Relaxed structures: PdCo2Ge2

Films of PdCo2Ge2 were cut with (100) or (101) faces. Each has the bulk's composition, and bare surfaces. Indices refer to the conventional cell of the ordered crystal (P4/mbm). The in-plane lattice was held at the bulk's, and all atoms relaxed.

The (100) surface of PdCo2Ge2 (P4/mbm), 10.2 Å film, spin-polarized, relaxed in r2SCAN (doubtful):
15
Lattice="6.8247 0 0 0 2.7184 0 0 0 21.899" pbc="T T F"
Ge 0.99 1.359 6.452
Co 5.652 0 6.573
Pd 3.347 1.359 7.498
Co 0.932 0 8.515
Ge 5.75 1.359 8.597
Ge 2.367 1.359 9.879
Co 4.368 0 10.006
Pd 0 1.359 10.949
Co 2.457 0 11.893
Ge 4.457 1.359 12.02
Ge 1.075 1.359 13.302
Co 5.893 0 13.384
Pd 3.477 1.359 14.401
Co 1.172 0 15.326
Ge 5.834 1.359 15.447

The (100) surface of PdCo2Ge2 (P4/mbm), 10.2 Å film, spin-polarized, relaxed in PBEsol:
15
Lattice="6.7888 0 0 0 2.7154 0 0 0 21.899" pbc="T T F"
Ge 0.992 1.358 6.466
Co 5.735 0 6.704
Pd 3.323 1.358 7.545
Co 0.946 0 8.528
Ge 5.718 1.358 8.615
Ge 2.344 1.358 9.881
Co 4.341 0 10.009
Pd 0 1.358 10.949
Co 2.448 0 11.89
Ge 4.445 1.358 12.018
Ge 1.071 1.358 13.284
Co 5.843 0 13.371
Pd 3.465 1.358 14.354
Co 1.054 0 15.195
Ge 5.797 1.358 15.433

The (101) surface of PdCo2Ge2 (P4/mbm), 8.8 Å film, spin-polarized, relaxed in r2SCAN (doubtful):
35
Lattice="6.8247 0 0 0 7.3462 0 0 0 21.3554" pbc="T T F"
Ge 2.272 5.509 6.547
Co 5.997 2.084 6.864
Pd 0.109 6.753 6.929
Ge 4.527 0.257 7.114
Ge 1.385 1.486 7.136
Co 0.882 3.771 7.392
Co 4.309 5.375 7.811
Pd 3.454 2.551 7.969
Co 2.481 7.195 8.408
Ge 5.684 3.67 8.554
Ge 2.388 4.75 9.031
Co 5.818 1.249 9.128
Pd 0.022 5.78 9.41
Co 0.932 3.027 9.825
Ge 4.46 6.787 9.753
Ge 1.092 0.667 10.144
Co 4.372 4.435 10.4
Pd 3.412 1.642 10.678
Co 2.453 6.195 10.955
Ge 5.732 2.617 11.212
Co 5.893 0.257 11.531
Ge 2.365 3.843 11.603
Pd 6.803 4.85 11.946
Co 1.006 2.034 12.227
Ge 4.437 5.88 12.324
Ge 1.141 6.96 12.801
Co 4.344 3.434 12.948
Pd 3.371 0.732 13.387
Co 2.516 5.255 13.544
Co 5.943 6.858 13.964
Ge 5.44 1.797 14.219
Ge 2.297 3.027 14.241
Pd 6.715 3.876 14.427
Co 0.828 1.199 14.492
Ge 4.552 5.12 14.808

The (101) surface of PdCo2Ge2 (P4/mbm), 8.8 Å film, spin-polarized, relaxed in PBEsol:
35
Lattice="6.7888 0 0 0 7.3118 0 0 0 21.3554" pbc="T T F"
Ge 2.243 5.607 6.592
Co 5.897 2.091 6.895
Pd 0.076 6.78 7.009
Ge 4.448 0.335 7.165
Co 0.934 3.888 7.433
Ge 1.253 1.595 7.484
Co 4.285 5.423 7.843
Pd 3.434 2.611 8.077
Ge 5.704 3.716 8.507
Co 2.469 7.192 8.491
Co 5.804 1.275 9.111
Ge 2.356 4.77 9.054
Pd 0.01 5.795 9.455
Co 0.92 3.003 9.786
Ge 4.454 6.791 9.791
Ge 1.061 0.676 10.225
Co 4.35 4.408 10.365
Pd 3.394 1.634 10.678
Co 2.439 6.172 10.99
Ge 5.728 2.592 11.131
Co 5.869 0.265 11.569
Ge 2.335 3.789 11.565
Pd 6.778 4.785 11.9
Co 0.985 1.993 12.244
Ge 4.433 5.809 12.302
Ge 1.085 6.864 12.849
Co 4.32 3.388 12.865
Pd 3.355 0.658 13.278
Co 2.504 5.157 13.512
Ge 5.536 1.673 13.872
Co 5.854 6.692 13.923
Ge 2.34 2.934 14.19
Pd 6.713 3.8 14.347
Co 0.892 1.177 14.461
Ge 4.546 4.973 14.764
